Crystal record: CsNaLiSb (R3m)

CsNaLiSb was derived from CsNaLiAs (R3m) by replacing As by Sb.

Method
VASP relaxed the cell in HSE06, with PBE PAW potentials (Li_sv, Na_pv, Sb_GW, Cs_sv), a 520 eV cutoff, Gaussian smearing of 0.02 eV, 25% exact exchange screened at 0.2 1/Å, and energies, forces and stresses corrected to twice the k-points along each axis by r2SCAN's change. A copy was also relaxed with r2SCAN (VASP).

Computing times, on virtual CPUs of a shared Intel Xeon server
Method | k-points | One run
HSE06 (VASP) | 5×5×5 | not given
r2SCAN (VASP) | 8×8×8 | not given
r2SCAN+D3(BJ) (GPAW) | 8×8×8 | 6.9 min on 2 CPUs
OFR2 (VASP) | 8×8×8 | not given
B3PW91 (VASP) | 4×4×4 | not given
One run is the wall time to compute the 4-atom cell from scratch, at fixed geometry with those k-points, plus any analysis of its bands, orbitals and charges, which differs between methods. Semilocal runs correct the energies, forces and stresses of HSE06 (VASP) and B3PW91 (VASP) for a coarse k-mesh, and a single run's time leaves them out.

Spin-orbit coupling is left out of the gap, though the crystal holds Sb. A mobility here is the drift mobility that phonons alone allow, with no impurities, defects or alloy disorder; a Hall mobility can be 0.6 to 2 times that. It is from the Boltzmann equation at its own method's geometry, with bands fitted to a separate HSE06 run and spin–orbit coupling added. The phonons and couplings are PBEsol's, as the program for them takes no meta-GGA. The phonons are adjusted to match the speeds of sound and zone-centre vibrations of that method, and PBEsol's permittivity is lowered by a rule tuned to measured ones. In tests with r2SCAN the mobility was 0.7 to 1.2 times the highest measured one for the purest crystals (Si, Ge, GaAs and InP). Across 33 crystals this ratio was typically 1.3, as it was with PBEsol, and between 0.8 and 5 in four cases out of five. A change of under about 10% can be numerical.

Structure
data_CsNaLiSb
_symmetry_space_group_name_H-M 'R3m'
_symmetry_Int_Tables_number 160
_cell_length_a 5.09
_cell_length_b 5.09
_cell_length_c 20.553
_cell_angle_alpha 90
_cell_angle_beta 90
_cell_angle_gamma 120
loop_
_atom_site_label
_atom_site_fract_x
_atom_site_fract_y
_atom_site_fract_z
Li1 0 0 0.4663
Na1 0 0 0.1761
Sb1 0 0 0.7974
Cs1 0 0 0.9986

Properties
Band gap (eV): HSE06 gives 0.70, r2SCAN gives 0.52
Formation energy (eV/atom): HSE06 gives −0.528, r2SCAN gives −0.593
Volume per atom (Å³): HSE06 gives 38.43, r2SCAN gives 38.65
Electron mobility at 300 K (mean over directions), in cm²/(V s): r2SCAN gives 244

In HSE06 the gap is indirect; the conduction edge is mainly Sb s and Cs s. The hybrid B3PW91 in the program VASP disagrees on the band gap, giving 1.15 eV. The machine-learned potential PET-OMAD-S+D3(BJ) disagrees on the volume per atom, giving 33.74 Å³.

Stability
At 0 K, PBEsol in the program Quantum ESPRESSO finds no imaginary vibration at the zone centre.